Relaxed structures: WMoSeTe3

In WMoSeTe3, one Te atom in 12 (site 1 of 3) was replaced by Cl or Bi. All runs used one cell of 24 atoms, in which the atoms and the lattice relaxed.

Cl substituting for Te (site 1 of 3) in WMoSeTe3 (P3m1), 1 in 12, relaxed in rev-vdW-DF2 (VASP):
{"group": "P3m1", "cell": {"a": 6.903, "c": 13.852}, "sites": [["Cl", "1a", 0, 0, 0.1084], ["Mo", "1a", 0, 0, 0.7619], ["Mo", "3d", 0.5005, 0.0009, 0.763], ["Se", "1c", "2/3", "1/3", 0.8796], ["Se", "3d", 0.1662, 0.3323, 0.8789], ["Te", "1a", 0, 0, 0.398], ["Te", "1c", "2/3", "1/3", 0.6276], ["Te", "3d", 0.006, 0.503, 0.1128], ["Te", "3d", 0.0102, 0.5051, 0.3689], ["Te", "3d", 0.1676, 0.3351, 0.6285], ["W", "1c", "2/3", "1/3", 0.242], ["W", "3d", 0.1403, 0.2807, 0.2421]]}

Bi substituting for Te (site 1 of 3) in WMoSeTe3 (P3m1), 1 in 12, relaxed in rev-vdW-DF2 (VASP):
{"group": "P3m1", "cell": {"a": 6.941, "c": 13.857}, "sites": [["Bi", "1a", 0, 0, 0.0944], ["Mo", "1a", 0, 0, 0.7606], ["Mo", "3d", 0.5002, 0.0005, 0.7606], ["Se", "1c", "2/3", "1/3", 0.8766], ["Se", "3d", 0.1668, 0.3337, 0.8762], ["Te", "1a", 0, 0, 0.3834], ["Te", "1c", "2/3", "1/3", 0.6265], ["Te", "3d", 0.0003, 0.5001, 0.1141], ["Te", "3d", 0.002, 0.501, 0.3791], ["Te", "3d", 0.1667, 0.3334, 0.6268], ["W", "1c", "2/3", "1/3", 0.2467], ["W", "3d", 0.162, 0.324, 0.2472]]}
